Computed properties of Ta2W2Mo3 (C2/m)

The starting structure is that of Mo (Im-3m), with 2/7 of the Mo replaced by W and 2/7 of the Mo replaced by Ta in one ordered arrangement.

VASP relaxed the cell in r2SCAN, with PBE PAW potentials (Mo_sv, Ta_pv, W_sv), a 450 eV cutoff, Gaussian smearing of 0.1 eV. A copy was also relaxed with the machine-learned potential PET-OMat-S.

Computing times, on virtual CPUs of a shared AMD EPYC server
Method | k-points | One run
r2SCAN (VASP) | 14×9×9 | not given
r2SCAN (GPAW) | 14×9×9 | 18 min on 8 CPUs
PET-OMat-S | n/a | under 1 s on 1 CPU
One run is the wall time to compute the 7-atom cell from scratch, at fixed geometry with those k-points, plus any analysis of its bands, orbitals and charges, which differs between methods.

The density of states is a broadened average over interpolated bands, and can be 20% or more from the value at the Fermi level itself. The k-mesh alone can make changes of about 3% in the density of states, so its trend here is hardly resolved.

Method | Formation energy (eV/atom) | Volume per atom (Å³) | Bulk modulus (GPa) | Density of states at E_F (states/eV per atom)
r2SCAN | −0.099 | 16.34 | n/a | 0.41
PET-OMat-S | −0.094 | 16.50 | 247 | n/a

It has no band gap in r2SCAN, and the states at the Fermi level are mainly Mo d, Ta d and W d.

At 0 K, PET-OMat-S finds no imaginary vibration in a supercell of 56 atoms.

The crystal is monoclinic, C2/m (No. 12), with a = 18.316 Å, b = 4.517 Å, c = 2.781 Å, β = 96.0°. Its sites are Mo 4i (0.2140, 0, 0.131), 2b (0, 1/2, 0); Ta 4i (0.3577, 0, 0.578); W 4i (0.0708, 0, 0.721).